Orthorhombic Pb5Ge2Si3 from first principles

Pb5Ge2Si3 was modelled from Sn5Ge2Si3 (Imm2; itself made from Si by substitution) by replacing Sn by Pb.

We optimised the atoms and lattice with plane-wave r2SCAN in our DFT code, keeping the symmetry. For comparison we relaxed it with the machine-learned potential PET-MAD-S 1.6.

Computing times, on virtual CPUs of a shared AMD EPYC server
Method | k-points | One run
r2SCAN (our DFT code) | 7×7×7 | 3.4 min on 1 CPU
r2SCAN (VASP) | 7×7×7 | not given
rSCAN (VASP) | 7×7×7 | not given
HSE06 (our DFT code) | 7×7×7 | 81 s on 16 CPUs
PET-MAD-S 1.6 | n/a | under 1 s on 1 CPU
One run is the wall time to compute the 10-atom cell from scratch, at fixed geometry with those k-points, plus any analysis of its bands, orbitals and charges, which differs between methods.

The cell's proportions changed by 41% as it relaxed. A machine-learned potential finds that this structure, once disturbed, distorts and gains at least 42 meV per atom. The density of states is a broadened average over interpolated bands, and can be 20% or more from the value at the Fermi level itself.

data_Pb5Ge2Si3
_symmetry_space_group_name_H-M 'Imm2'
_symmetry_Int_Tables_number 44
_cell_length_a 3.828
_cell_length_b 4.088
_cell_length_c 38.315
_cell_angle_alpha 90
_cell_angle_beta 90
_cell_angle_gamma 90
loop_
_atom_site_label
_atom_site_fract_x
_atom_site_fract_y
_atom_site_fract_z
Si1 0.5 0 0.4395
Si2 0 0 0.9066
Si3 0 0 0.4748
Ge1 0.5 0 0.274
Ge2 0 0 0.3115
Pb1 0 0.5 0.1548
Pb2 0 0 0.0868
Pb3 0 0 0.7248
Pb4 0 0.5 0.3578
Pb5 0.5 0 0.0193

Property | r2SCAN | PET-MAD-S 1.6
Formation energy (eV/atom) | 0.296 | 0.281
Volume per atom (Å³) | 29.98 | 30.43
Density of states at E_F (states/eV per atom) | 0.37 | n/a

It has no band gap in r2SCAN. It has none in HSE06 either.

At 0 K, PBEsol in our DFT code finds a vibration that is very soft or unstable. In r2SCAN it is unstable against its elements.